Relaxed structures: BaSrFeO4

One point defect at a time was put into BaSrFeO4: Sr vacancy; H interstitial; F interstitial. The perfect cell has 28 atoms. Its lattice was held, and the atoms relaxed.

BaSrFeO4 (Cmcm), spin-polarized, relaxed in r2SCAN:
{"group": "Cmcm", "cell": {"a": 5.546, "b": 12.724, "c": 5.547}, "sites": [["Ba", "4c", 0, 0.103, 0.25], ["Fe", "4c", 0, 0.2519, 0.75], ["O", "4c", 0, 0.1042, 0.75], ["O", "4c", 0, 0.404, 0.75], ["O", "8d", 0.25, 0.25, 0], ["Sr", "4c", 0, 0.3863, 0.25]]}

BaSrFeO4 (Cmcm), spin-polarized, relaxed in PBEsol:
{"group": "Cmcm", "cell": {"a": 5.496, "b": 12.561, "c": 5.498}, "sites": [["Ba", "4c", 0, 0.1038, 0.25], ["Fe", "4c", 0, 0.252, 0.75], ["O", "4c", 0, 0.104, 0.75], ["O", "4c", 0, 0.404, 0.75], ["O", "8d", 0.25, 0.25, 0], ["Sr", "4c", 0, 0.3859, 0.25]]}

A neutral Sr vacancy in BaSrFeO4 (Cmcm), 28-atom cell, spin-polarized, relaxed in r2SCAN:
27
Lattice="2.773 -6.3621 0 5.5459 0 5.5471 -5.5459 0 5.5471" pbc="T T T"
O 1.391 -3.219 0.027
O 2.776 -5.005 1.419
Fe 2.773 -3.117 1.418
Ba 0.009 -1.298 1.413
O 1.339 -3.203 2.733
O 0.028 -5.1 4.16
Ba 2.807 -4.981 4.16
O 5.511 -4.927 4.16
Fe 0.019 -3.193 4.16
Fe 5.512 -3.126 4.16
Sr -2.765 -1.48 4.16
O -0.163 -1.399 4.16
O -1.382 -3.264 5.55
O 1.339 -3.203 5.588
O 4.189 -3.148 5.605
O -2.766 -1.296 6.767
O 2.776 -5.005 6.901
Sr 5.543 -4.94 6.911
Fe 2.773 -3.117 6.902
Ba 0.009 -1.298 6.908
Sr -0.003 -4.94 6.957
O 2.78 -1.296 7.101
O 4.164 -3.264 8.318
O 1.391 -3.219 8.294
O -1.357 -3.148 8.262
Ba 2.714 -5.094 9.707
O 0.187 -1.337 9.707

A neutral Sr vacancy in BaSrFeO4 (Cmcm), 28-atom cell, spin-polarized, relaxed in PBEsol:
27
Lattice="2.7482 -6.2805 0 5.4964 0 5.4981 -5.4964 0 5.4981" pbc="T T T"
O 1.374 -3.183 0.027
O 2.751 -4.959 1.409
Fe 2.748 -3.076 1.406
Ba 0.008 -1.289 1.398
O 1.335 -3.157 2.708
O 0.031 -5.045 4.124
Ba 2.781 -4.911 4.124
O 5.461 -4.885 4.124
Fe 0.023 -3.149 4.124
Fe 5.461 -3.088 4.124
Sr -2.742 -1.454 4.124
O -0.162 -1.363 4.124
O -1.37 -3.226 5.508
O 1.335 -3.157 5.539
O 4.147 -3.103 5.549
O -2.742 -1.261 6.705
O 2.751 -4.959 6.838
Sr 5.493 -4.885 6.849
Fe 2.748 -3.076 6.841
Ba 0.008 -1.289 6.849
Sr -0.003 -4.885 6.896
O 2.755 -1.261 7.04
O 1.374 -3.183 8.22
O 4.126 -3.226 8.238
O -1.35 -3.103 8.196
Ba 2.693 -5.017 9.622
O 0.188 -1.303 9.622

A neutral H interstitial in BaSrFeO4 (Cmcm), 28-atom cell, spin-polarized, relaxed in r2SCAN:
29
Lattice="2.773 -6.3621 0 5.5459 0 5.5471 -5.5459 0 5.5471" pbc="T T T"
O 2.847 -5.084 1.447
Fe 2.808 -3.214 1.414
Ba 0.038 -1.338 1.426
O 1.49 -3.232 2.73
O -1.287 -3.205 2.865
O 5.556 -5.651 4.002
O 0.058 -5.184 4.183
Ba 2.82 -5.108 4.205
Fe 0.032 -3.236 4.216
Sr 2.772 -1.623 4.207
Sr -2.734 -1.456 4.207
O 0.04 -1.366 4.207
H 5.912 -4.996 4.611
O 6.822 -3.388 5.49
O 4.238 -3.238 5.53
O 1.354 -3.245 5.551
O -1.416 -3.22 5.651
O -2.778 -1.3 6.88
O 2.83 -5.095 6.971
Sr 0.037 -4.971 6.984
Fe 2.805 -3.181 6.983
Ba 0.027 -1.323 6.962
O 2.811 -1.218 6.986
Sr 5.554 -4.982 7.111
O -1.27 -3.181 8.423
O 1.377 -3.211 8.39
Ba 2.87 -5.046 9.724
Fe 0.03 -3 9.725
O 0.156 -1.14 9.782

A neutral H interstitial in BaSrFeO4 (Cmcm), 28-atom cell, spin-polarized, relaxed in PBEsol:
29
Lattice="2.7482 -6.2805 0 5.4964 0 5.4981 -5.4964 0 5.4981" pbc="T T T"
O 2.772 -5.01 1.394
Ba 0.025 -1.317 1.398
O 1.39 -3.183 2.785
O 4.171 -3.198 2.774
O -1.339 -3.124 2.78
O 5.481 -5.365 4.042
Sr 2.747 -1.588 4.116
O 0.037 -5.126 4.152
Ba 2.757 -5.02 4.165
Fe 0.036 -3.162 4.171
Sr -2.709 -1.442 4.161
O 0.037 -1.311 4.16
H 6.091 -5.53 4.781
O -1.321 -3.162 5.526
O 1.398 -3.177 5.536
O 4.153 -3.186 5.534
O 6.867 -3.227 5.511
O 2.78 -4.997 6.912
Sr 0.053 -4.879 6.877
Fe -2.719 -3.166 6.885
Fe 2.775 -3.124 6.897
O -2.729 -1.263 6.866
Ba 0.031 -1.313 6.898
O 2.781 -1.186 6.873
Sr 5.484 -4.849 7.06
O 1.414 -3.133 8.268
Ba 2.881 -4.942 9.618
Fe 0.03 -3.05 9.645
O 0.017 -1.178 9.659

A neutral F interstitial in BaSrFeO4 (Cmcm), 28-atom cell, spin-polarized, relaxed in r2SCAN:
29
Lattice="2.773 -6.3621 0 5.5459 0 5.5471 -5.5459 0 5.5471" pbc="T T T"
Fe 2.761 -3.271 1.449
O 2.812 -5.124 1.486
Ba -0.054 -1.387 1.464
O 1.426 -3.288 2.784
O 4.253 -3.244 2.892
O 5.522 -5.194 3.89
Sr 2.738 -1.692 4.118
Fe 5.548 -3.18 4.205
O -0.026 -1.4 4.211
O -0.005 -5.263 4.308
Ba 2.815 -5.188 4.267
Fe -0.036 -3.298 4.262
Sr -2.768 -1.52 4.28
O 5.617 -5.947 5.109
O 6.806 -3.307 5.527
O -1.462 -3.275 5.664
O 4.076 -3.262 5.697
O 1.434 -3.247 5.656
Sr -0.005 -5.06 6.905
O 2.686 -5.327 7.038
Fe 2.754 -3.442 7.026
Ba 0.027 -1.433 6.976
O -2.817 -1.349 6.976
Sr 5.523 -4.934 7.217
F 2.795 -0.953 7.395
O 1.454 -3.234 8.324
O 4.088 -3.266 8.388
Ba 2.701 -5.168 9.81
O 0.026 -1.368 9.778

A neutral F interstitial in BaSrFeO4 (Cmcm), 28-atom cell, spin-polarized, relaxed in PBEsol:
29
Lattice="2.7482 -6.2805 0 5.4964 0 5.4981 -5.4964 0 5.4981" pbc="T T T"
Fe 2.749 -3.226 1.432
Ba -0.029 -1.396 1.435
O 2.775 -5.065 1.474
O 1.364 -3.238 2.826
O 4.176 -3.21 2.807
O 5.491 -5.098 3.865
Sr 2.75 -1.691 4.08
Ba 2.807 -5.111 4.224
Fe -0.023 -3.247 4.218
Fe 5.506 -3.15 4.165
O -0.046 -1.423 4.176
O 0.005 -5.144 4.265
Sr -2.759 -1.521 4.254
O 5.427 -5.873 5.059
O 6.799 -3.267 5.527
O -1.393 -3.237 5.564
O 1.422 -3.205 5.601
O 4.118 -3.228 5.565
Sr -0.01 -4.971 6.85
Ba 0.016 -1.421 6.926
O -2.787 -1.322 6.904
O 2.652 -5.236 6.978
Fe 2.733 -3.386 6.97
Sr 5.499 -4.868 7.151
F 2.771 -0.988 7.313
O 1.373 -3.185 8.325
O 4.06 -3.241 8.322
Ba 2.679 -5.089 9.735
O 0.02 -1.33 9.697
